Relaxed structures: NbAs2

One point defect at a time was put into NbAs2: Nb vacancy; B interstitial. The perfect cell has 36 atoms. Its lattice was held, and the atoms relaxed.

NbAs2 (C2/m), relaxed in PBE (VASP):
{"group": "C2/m", "cell": {"a": 9.439, "b": 3.411, "c": 7.867, "beta": 119.42}, "sites": [["As", "4i", 0.0952, 0.5, 0.8935], ["As", "4i", 0.1414, 0, 0.5287], ["Nb", "4i", 0.1568, 0, 0.1957]]}

A neutral Nb vacancy in NbAs2 (C2/m), 36-atom cell, relaxed in PBE (VASP):
35
Lattice="-0.8442 5.1171 -6.8535 -0.8442 -5.1171 -6.8535 -9.4388 0 -0.0142" pbc="T T T"
As -7.691 0 -12.967
As -9.62 -1.742 -10.519
As -4.826 0 -10.518
As -9.62 1.742 -10.519
As -7.133 -1.679 -10.079
As -2.295 0 -10.123
As -7.133 1.679 -10.079
Nb -6.314 -3.4 -8.198
Nb -1.556 -1.677 -8.23
Nb -6.266 0 -8.199
Nb -1.556 1.677 -8.23
Nb -6.314 3.4 -8.198
As -9.008 -3.397 -7.652
As -9.008 3.397 -7.652
As -4.215 -1.726 -7.558
As -8.951 0 -7.612
As -4.215 1.726 -7.558
As -2.137 -3.391 -6.118
As -6.884 -1.697 -6.126
As -2.179 0 -6.146
As -6.884 1.697 -6.126
As -2.137 3.391 -6.118
Nb -4.829 -3.42 -5.513
Nb -9.574 -1.671 -5.537
Nb -4.842 0 -5.507
Nb -9.574 1.671 -5.537
Nb -4.829 3.42 -5.513
As -4.018 -1.717 -3.619
As -8.735 0 -3.615
As -4.018 1.717 -3.619
As -1.556 -1.684 -3.202
As -6.276 0 -3.221
As -1.556 1.684 -3.202
Nb -0.692 0 -1.263
As -3.446 0 -0.729

A neutral B interstitial in NbAs2 (C2/m), 36-atom cell, relaxed in PBE (VASP):
37
Lattice="-0.8442 5.1171 -6.8535 -0.8442 -5.1171 -6.8535 -9.4388 0 -0.0142" pbc="T T T"
As -7.632 0 -12.961
Nb -10.316 0 -12.341
As -9.495 -1.728 -10.483
As -4.765 0 -10.471
As -9.495 1.728 -10.483
As -7.021 -1.72 -10.067
As -2.306 0 -10.067
As -7.021 1.72 -10.067
Nb -6.2 -3.423 -8.19
Nb -1.494 -1.734 -8.178
Nb -6.239 0 -8.182
Nb -1.494 1.734 -8.178
Nb -6.2 3.423 -8.19
As -8.958 0 -7.952
As -8.898 -3.409 -7.571
As -4.177 -1.7 -7.573
As -4.177 1.7 -7.573
As -8.898 3.409 -7.571
B -7.839 0 -6.238
As -2.062 -3.411 -6.075
As -6.789 -1.792 -6.073
As -2.063 0 -6.123
As -6.789 1.792 -6.073
As -2.062 3.411 -6.075
Nb -4.742 -3.414 -5.485
Nb -9.44 -1.648 -5.475
Nb -4.76 0 -5.499
Nb -9.44 1.648 -5.475
Nb -4.742 3.414 -5.485
As -3.923 -1.692 -3.605
As -3.923 1.692 -3.605
As -8.675 0 -3.522
As -1.47 -1.679 -3.201
As -6.183 0 -3.212
As -1.47 1.679 -3.201
Nb -0.656 0 -1.281
As -3.32 0 -0.699
